Computed properties of W2TiS6 (P-6m2)

This crystal was derived from W2MoS6 (P-6m2) by replacing Mo by Ti.

Structure relaxed by r2SCAN+D3(BJ) in our DFT code. Also run on that structure: the hybrid HSE06+D3(BJ) (our DFT code). Relaxed separately: rVV10 (our DFT code).

Computing times, on virtual CPUs of a shared AMD EPYC server
Method | k-points | One run
r2SCAN+D3(BJ) (our DFT code) | 11×11×2 | 47 s on 1 CPU
r2SCAN+D3(BJ) (VASP) | 11×11×2 | not given
rVV10 (our DFT code) | 11×11×2 | 23 s on 1 CPU
r2SCAN (our DFT code) | 11×11×2 | 31 s on 1 CPU
MGGAC (VASP) | 11×11×2 | not given
HSE06+D3(BJ) (our DFT code) | 10×10×2 | 45 s on 4 CPUs
One run is the wall time to compute the 9-atom cell from scratch, at fixed geometry with those k-points, plus any analysis of its bands, orbitals and charges, which differs between methods.

A machine-learned potential finds that this structure, once disturbed, distorts and gains at least 7 meV per atom. The formation energy's elemental references include the S8 molecule. HSE06+D3(BJ) tends to make a metal's bands too wide and its moments too large, so a GGA is often nearer to measurement. The density of states is a broadened average over interpolated bands, and can be 20% or more from the value at the Fermi level itself.

data_W2TiS6
_symmetry_space_group_name_H-M 'P-6m2'
_symmetry_Int_Tables_number 187
_cell_length_a 3.213
_cell_length_b 3.213
_cell_length_c 18.967
_cell_angle_alpha 90
_cell_angle_beta 90
_cell_angle_gamma 120
loop_
_atom_site_label
_atom_site_fract_x
_atom_site_fract_y
_atom_site_fract_z
S1 0.6667 0.3333 0.0802
S2 0 0 0.2416
S3 0 0 0.4045
Ti1 0 0 0
W1 0.6667 0.3333 0.323

Method | Formation energy (eV/atom) | Volume per atom (Å³) | Density of states at E_F (states/eV per atom) | Highest phonon at Γ (cm⁻¹)
r2SCAN+D3(BJ) | −1.117 | 18.84 | 0.18 | n/a
HSE06+D3(BJ) | n/a | n/a | 0.10 | n/a
rVV10 | −1.009 | 19.41 | 0.21 | 404

It has no band gap in r2SCAN+D3(BJ), and the states at the Fermi level are mainly Ti d. It has none in HSE06+D3(BJ) either. The tight-binding model GFN1-xTB disagrees on the density of states at E_F, giving 0.45 states/eV per atom.

At 0 K, rVV10 finds a vibration that is very soft or unstable.